Monoclinic BaCaTiSe4 from first principles

BaCaTiSe4 was derived from BaSrTiSe4 (P21/m) by replacing Sr by Ca.

How was it computed?
The geometry is from r2SCAN (VASP, 520 eV cutoff) under symmetry constraints. Single-point runs followed with the hybrid HSE06 (VASP). Values from PBEsol (GPAW) and the machine-learned potential SevenNet-0 follow a separate relaxation.

Computing times, on virtual CPUs of a shared Intel Xeon server
Method | k-points | One run
r2SCAN (VASP) | 4×4×3 | not given
r2SCAN (GPAW) | 4×4×3 | 10 min on 8 CPUs
PBEsol (GPAW) | 4×4×3 | 4.1 min on 4 CPUs
HSE06 (VASP) | 2×2×2 | not given
SevenNet-0 | n/a | under 1 s on 1 CPU
One run is the wall time to compute the 14-atom cell from scratch, at fixed geometry with those k-points, plus any analysis of its bands, orbitals and charges, which differs between methods.

Where are the atoms?
The crystal is monoclinic (P21/m). Its primitive cell in extended XYZ format, in Å:
14
Lattice="6.9796 0 0.0291 0 7.0646 0 -2.7039 0 8.3838" pbc="T T T"
Ti 2.88 5.298 6.884
Ti 1.396 1.766 1.529
Se 6.25 5.298 0.738
Se -1.974 1.766 7.675
Se 4.722 5.298 5.379
Se -0.446 1.766 3.034
Se 1.389 0.043 6.443
Se 2.887 7.022 1.97
Se 2.887 3.575 1.97
Se 1.389 3.489 6.443
Ca -0.637 5.298 7.962
Ca 4.912 1.766 0.451
Ba 0.532 5.298 3.666
Ba 3.744 1.766 4.747

Ba has 6 Se at 3.21 to 3.42 Å; Ca has 6 Se at 3.02 to 3.11 Å; Ti has 4 Se at 2.34 to 2.39 Å.

What is known of its stability?
At 0 K, SevenNet-0 finds it unstable against strain.

What does the calculation predict?
Property | Method and value
Band gap (eV) | r2SCAN gives 2.00, HSE06 gives 2.59, PBEsol gives 1.53
Formation energy (eV/atom) | r2SCAN gives −1.877, PBEsol gives −1.598, SevenNet-0 gives −1.651
Volume per atom (Å³) | r2SCAN gives 29.57, PBEsol gives 28.02, SevenNet-0 gives 29.70
Harmonic-mean electron mass (m_e) | r2SCAN gives 1.331, PBEsol gives 1.008

In r2SCAN the gap is nearly direct; the valence edge is mainly Se p; the conduction edge is mainly Ti d.